Relaxed structures: PtTe2

In PtTe2, one Pt atom in 9 was replaced by Na or Sc. All runs used one cell of 27 atoms, in which the atoms and the lattice relaxed.

Na substituting for Pt in PtTe2 (P-3m1), 1 in 9, relaxed in PBEsol:
{"group": "R-3m", "cell": {"a": 12.26, "c": 15.536}, "sites": [["Na", "3a", 0, 0, 0], ["Pt", "6c", 0, 0, 0.3335], ["Pt", "18f", 0, 0.3385, 0], ["Te", "18h", 0.0886, 0.5443, 0.5774], ["Te", "18h", 0.1098, 0.2196, 0.5783], ["Te", "18h", 0.1105, 0.2211, 0.2472]]}

Na substituting for Pt in PtTe2 (P-3m1), 1 in 9, relaxed in r2SCAN (doubtful: it relaxed to a cell whose proportions differ from the given one's by over 8%):
{"group": "R-3m", "cell": {"a": 12.251, "c": 16.81}, "sites": [["Na", "3a", 0, 0, 0], ["Pt", "6c", 0, 0, 0.3348], ["Pt", "18f", 0, 0.3382, 0], ["Te", "18h", 0.0859, 0.543, 0.5807], ["Te", "18h", 0.1102, 0.2204, 0.2532], ["Te", "18h", 0.1107, 0.2214, 0.5843]]}

Na substituting for Pt in PtTe2 (P-3m1), 1 in 9, relaxed in HSE06:
{"group": "R-3m", "cell": {"a": 12.22, "c": 16.584}, "sites": [["Na", "3a", 0, 0, 0], ["Pt", "6c", 0, 0, 0.3345], ["Pt", "18f", 0, 0.3389, 0], ["Te", "18h", 0.0851, 0.5425, 0.5812], ["Te", "18h", 0.11, 0.2201, 0.2528], ["Te", "18h", 0.1107, 0.2214, 0.5847]]}

Sc substituting for Pt in PtTe2 (P-3m1), 1 in 9, relaxed in PBEsol:
27
Lattice="-0.0219 6.9783 5.324 -6.0527 3.4945 -5.3071 -6.0544 -3.4702 5.324" pbc="T T T"
Te -9.91 1.267 -1.602
Te -6.103 1.145 -1.37
Te -2.106 1.161 -1.406
Te -8.129 4.644 -1.338
Te -4.064 4.623 -1.338
Te -6.07 8.244 -1.227
Pt -6.102 3.471 0
Pt -2.062 3.468 0.05
Pt -4.068 6.937 0.054
Te -8.109 2.305 1.371
Te -4.094 2.295 1.368
Te -6.107 5.796 1.378
Te -6.104 1.148 3.999
Te -8.121 4.62 4.002
Te -4.082 4.628 3.992
Sc -5.866 -3.114 5.338
Pt -4.082 -0.024 5.338
Pt -2.057 3.484 5.338
Pt -8.121 6.966 5.319
Pt -4.114 6.963 5.316
Pt -6.098 3.469 5.37
Te -1.981 5.883 6.597
Te -8.112 2.305 6.74
Te -4.069 2.3 6.708
Te -6.12 5.809 6.707
Te -10.097 5.775 6.776
Te -6.104 -0.931 6.972
